Relaxed structures: BaIrIn2

Films of BaIrIn2 with (001) faces were cut to different thicknesses. Each has the bulk's composition, and bare surfaces. The in-plane lattice was held at the bulk's, and all atoms relaxed.

The (001) surface of BaIrIn2 (Cmcm), 4.0 Å film, relaxed in r2SCAN:
4
Lattice="4.4879 0 0 -2.2439 5.8276 0 0 0 16.1607" pbc="T T F"
In 0 3.855 6.577
Ba 0 0.661 8.08
Ir 2.244 3.465 8.08
In 0 3.855 9.584

The (001) surface of BaIrIn2 (Cmcm), 4.0 Å film, relaxed in PBEsol:
4
Lattice="4.4132 0 0 -2.2066 5.6191 0 0 0 16.1607" pbc="T T F"
In 0 3.737 6.55
Ba 0 0.652 8.08
Ir 2.207 3.286 8.08
In 0 3.737 9.61

The (001) surface of BaIrIn2 (Cmcm), 8.1 Å film, relaxed in r2SCAN:
8
Lattice="4.4879 0 0 -2.2439 5.8276 0 0 0 20.1959" pbc="T T F"
In 0 3.739 6.681
Ba 0 0.567 7.937
Ir 2.244 3.313 8.089
In 0 3.898 9.727
In 2.244 1.929 10.469
Ir 0 2.515 12.107
Ba 2.244 5.26 12.259
In 2.244 2.089 13.515

The (001) surface of BaIrIn2 (Cmcm), 8.1 Å film, relaxed in PBEsol:
8
Lattice="4.4132 0 0 -2.2066 5.6191 0 0 0 20.1959" pbc="T T F"
In 0 3.693 6.632
Ba 0 0.606 7.948
Ir 2.207 3.184 8.098
In 0 3.836 9.717
In 2.207 1.783 10.479
Ir 0 2.435 12.098
Ba 2.207 5.013 12.248
In 2.207 1.926 13.564

The (001) surface of BaIrIn2 (Cmcm), 12.1 Å film, relaxed in r2SCAN:
12
Lattice="4.4879 0 0 -2.2439 5.8276 0 0 0 24.2312" pbc="T T F"
In 0 3.75 6.661
Ba 0 0.614 7.988
Ir 2.244 3.369 8.056
In 0 3.9 9.699
In 2.244 2.001 10.534
Ir 0 2.591 12.116
Ba 2.244 5.287 12.116
In 2.244 2.001 13.697
In 0 3.9 14.532
Ba 0 0.614 16.243
Ir 2.244 3.369 16.175
In 0 3.75 17.57

The (001) surface of BaIrIn2 (Cmcm), 12.1 Å film, relaxed in PBEsol:
12
Lattice="4.4132 0 0 -2.2066 5.6191 0 0 0 24.2312" pbc="T T F"
In 0 3.677 6.612
Ba 0 0.63 8.005
Ir 2.207 3.222 8.058
In 0 3.822 9.693
In 2.207 1.841 10.521
Ir 0 2.472 12.116
Ba 2.207 5.032 12.116
In 2.207 1.841 13.711
In 0 3.822 14.538
Ba 0 0.63 16.226
Ir 2.207 3.222 16.173
In 0 3.677 17.619

The (001) surface of BaIrIn2 (Cmcm), 16.1 Å film, relaxed in r2SCAN:
16
Lattice="4.4879 0 0 -2.2439 5.8276 0 0 0 28.2664" pbc="T T F"
In 0 3.734 6.657
Ba 0 0.577 7.978
Ir 2.244 3.327 8.068
In 0 3.866 9.702
In 2.244 1.925 10.527
Ir 0 2.536 12.104
Ba 2.244 5.228 12.129
In 2.244 1.975 13.678
In 0 3.852 14.589
Ba 0 0.6 16.137
Ir 2.244 3.292 16.162
In 0 3.903 17.739
In 2.244 1.961 18.564
Ir 0 2.501 20.198
Ba 2.244 5.251 20.288
In 2.244 2.094 21.61

The (001) surface of BaIrIn2 (Cmcm), 16.1 Å film, relaxed in PBEsol:
16
Lattice="4.4132 0 0 -2.2066 5.6191 0 0 0 28.2664" pbc="T T F"
In 0 3.681 6.605
Ba 0 0.623 7.987
Ir 2.207 3.214 8.052
In 0 3.815 9.688
In 2.207 1.804 10.504
Ir 0 2.449 12.09
Ba 2.207 5.003 12.133
In 2.207 1.837 13.691
In 0 3.782 14.575
Ba 0 0.616 16.133
Ir 2.207 3.17 16.176
In 0 3.815 17.762
In 2.207 1.804 18.579
Ir 0 2.405 20.214
Ba 2.207 4.996 20.279
In 2.207 1.938 21.662
